Relaxed structures: CdZnGe2As4

In CdZnGe2As4, one Ge atom in 8 (site 2 of 2) was replaced by Si or Ga. All runs used one cell of 32 atoms, in which the atoms and the lattice relaxed.

CdZnGe2As4 (I-4), relaxed in BEEF-vdW (VASP):
{"group": "I-4", "cell": {"a": 5.957, "c": 11.493}, "sites": [["As", "8g", 0.2351, 0.7612, 0.3703], ["Cd", "2a", 0, 0, 0], ["Ge", "2b", 0, 0, 0.5], ["Ge", "2c", 0, 0.5, 0.25], ["Zn", "2d", 0, 0.5, 0.75]]}

Si substituting for Ge (site 2 of 2) in CdZnGe2As4 (I-4), 1 in 8, relaxed in r2SCAN (VASP):
{"group": "I-4", "cell": {"a": 8.228, "c": 22.468}, "sites": [["As", "8g", 0.0125, 0.7492, 0.3097], ["As", "8g", 0.0127, 0.2483, 0.0601], ["As", "8g", 0.0138, 0.7469, 0.811], ["As", "8g", 0.0141, 0.2422, 0.5579], ["Cd", "8g", 0.2475, 0.7505, 0.6243], ["Ge", "2a", 0, 0, 0], ["Ge", "2c", 0, 0.5, 0.25], ["Ge", "2d", 0, 0.5, 0.75], ["Ge", "8g", 0.248, 0.751, 0.3755], ["Si", "2b", 0, 0, 0.5], ["Zn", "4e", 0, 0, 0.2487], ["Zn", "4f", 0, 0.5, 0.0002]]}

Si substituting for Ge (site 2 of 2) in CdZnGe2As4 (I-4), 1 in 8, relaxed in PBEsol (VASP):
{"group": "I-4", "cell": {"a": 8.201, "c": 22.436}, "sites": [["As", "8g", 0.0112, 0.2496, 0.0602], ["As", "8g", 0.0113, 0.7505, 0.3097], ["As", "8g", 0.0122, 0.7482, 0.811], ["As", "8g", 0.013, 0.2436, 0.558], ["Cd", "8g", 0.2474, 0.7507, 0.6243], ["Ge", "2a", 0, 0, 0], ["Ge", "2c", 0, 0.5, 0.25], ["Ge", "2d", 0, 0.5, 0.75], ["Ge", "8g", 0.2482, 0.7508, 0.3755], ["Si", "2b", 0, 0, 0.5], ["Zn", "4e", 0, 0, 0.2487], ["Zn", "4f", 0, 0.5, 0.0001]]}

Si substituting for Ge (site 2 of 2) in CdZnGe2As4 (I-4), 1 in 8, relaxed in BEEF-vdW (VASP):
{"group": "I-4", "cell": {"a": 8.404, "c": 22.902}, "sites": [["As", "8g", 0.0123, 0.2481, 0.0604], ["As", "8g", 0.0123, 0.7493, 0.3098], ["As", "8g", 0.0135, 0.7466, 0.8112], ["As", "8g", 0.0136, 0.2413, 0.5576], ["Cd", "8g", 0.247, 0.7508, 0.6243], ["Ge", "2a", 0, 0, 0], ["Ge", "2c", 0, 0.5, 0.25], ["Ge", "2d", 0, 0.5, 0.75], ["Ge", "8g", 0.2478, 0.7513, 0.3756], ["Si", "2b", 0, 0, 0.5], ["Zn", "4e", 0, 0, 0.2484], ["Zn", "4f", 0, 0.5, 0.0006]]}

Ga substituting for Ge (site 2 of 2) in CdZnGe2As4 (I-4), 1 in 8, relaxed in r2SCAN (VASP):
{"group": "I-4", "cell": {"a": 8.202, "c": 22.722}, "sites": [["As", "8g", 0.0125, 0.2496, 0.0597], ["As", "8g", 0.0125, 0.7511, 0.8089], ["As", "8g", 0.0127, 0.7474, 0.3111], ["As", "8g", 0.0152, 0.2484, 0.5599], ["Cd", "8g", 0.2472, 0.7473, 0.6242], ["Ga", "2b", 0, 0, 0.5], ["Ge", "2a", 0, 0, 0], ["Ge", "2c", 0, 0.5, 0.25], ["Ge", "2d", 0, 0.5, 0.75], ["Ge", "8g", 0.2474, 0.7493, 0.8752], ["Zn", "4e", 0, 0, 0.252], ["Zn", "4f", 0, 0.5, 0.5021]]}

Ga substituting for Ge (site 2 of 2) in CdZnGe2As4 (I-4), 1 in 8, relaxed in PBEsol (VASP):
{"group": "I-4", "cell": {"a": 8.172, "c": 22.697}, "sites": [["As", "8g", 0.011, 0.2509, 0.0597], ["As", "8g", 0.0111, 0.7485, 0.3112], ["As", "8g", 0.0114, 0.7525, 0.8089], ["As", "8g", 0.0137, 0.2491, 0.5598], ["Cd", "8g", 0.2469, 0.2527, 0.8757], ["Ga", "2b", 0, 0, 0.5], ["Ge", "2a", 0, 0, 0], ["Ge", "2c", 0, 0.5, 0.25], ["Ge", "2d", 0, 0.5, 0.75], ["Ge", "8g", 0.2475, 0.7494, 0.8752], ["Zn", "4e", 0, 0, 0.2522], ["Zn", "4f", 0, 0.5, 0.5021]]}

Ga substituting for Ge (site 2 of 2) in CdZnGe2As4 (I-4), 1 in 8, relaxed in BEEF-vdW (VASP):
{"group": "I-4", "cell": {"a": 8.376, "c": 23.207}, "sites": [["As", "8g", 0.0121, 0.7473, 0.3112], ["As", "8g", 0.0123, 0.2495, 0.0598], ["As", "8g", 0.0126, 0.751, 0.809], ["As", "8g", 0.0152, 0.2482, 0.56], ["Cd", "8g", 0.2468, 0.2529, 0.8759], ["Ga", "2b", 0, 0, 0.5], ["Ge", "2a", 0, 0, 0], ["Ge", "2c", 0, 0.5, 0.25], ["Ge", "2d", 0, 0.5, 0.75], ["Ge", "8g", 0.2477, 0.7495, 0.8751], ["Zn", "4e", 0, 0, 0.2521], ["Zn", "4f", 0, 0.5, 0.5022]]}
